Crystal record: Ba2ZnB6O12 (R-3)

Ba2ZnB6O12 was built from Ba2MgB6O12 (R-3) by replacing Mg by Zn.

How was it computed?
PBE: plane-wave DFT (VASP), gave the structure
HSE06@PBE: hybrid DFT (GPAW), at the PBE geometry
SevenNet-0: machine-learned potential, relaxed for itself

Computing times, on virtual CPUs of a shared server
Method | k-points | One run
PBE (VASP) | 4×4×4 | not given
HSE06@PBE (GPAW) | 2×2×2 | 2.7 min on 4 CPUs
SevenNet-0 | n/a | under 1 s on 1 CPU
One run is the wall time to compute the 21-atom cell from scratch, at fixed geometry with those k-points, plus any analysis of its bands, orbitals and charges, which differs between methods.

Where are the atoms?
data_Ba2ZnB6O12
_symmetry_space_group_name_H-M 'R-3'
_symmetry_Int_Tables_number 148
_cell_length_a 7.154
_cell_length_b 7.154
_cell_length_c 17.109
_cell_angle_alpha 90
_cell_angle_beta 90
_cell_angle_gamma 120
loop_
_atom_site_label
_atom_site_fract_x
_atom_site_fract_y
_atom_site_fract_z
B1 0.1658 0.4435 0.0776
O1 0.0044 0.2397 0.0801
O2 0.1619 0.2148 0.4106
Zn1 0 0 0
Ba1 0 0 0.2085

Zn has 6 O at 2.18 Å; B has 3 O at 1.33 to 1.42 Å.

What does the calculation predict?
Property | Method and value
Band gap (eV) | PBE gives 4.74, HSE06@PBE gives 6.59
Formation energy (eV/atom) | PBE gives −2.514, SevenNet-0 gives −2.567
Volume per atom (Å³) | PBE gives 12.04, SevenNet-0 gives 12.05
Bulk modulus (GPa) | SevenNet-0 gives 57
Harmonic-mean electron mass (m_e) | PBE gives 0.536

In PBE the gap is indirect; the valence edge is mainly O p; the conduction edge is mainly O s and Zn s.

What is known of its stability?
At 0 K, SevenNet-0 finds no imaginary vibration at the zone centre.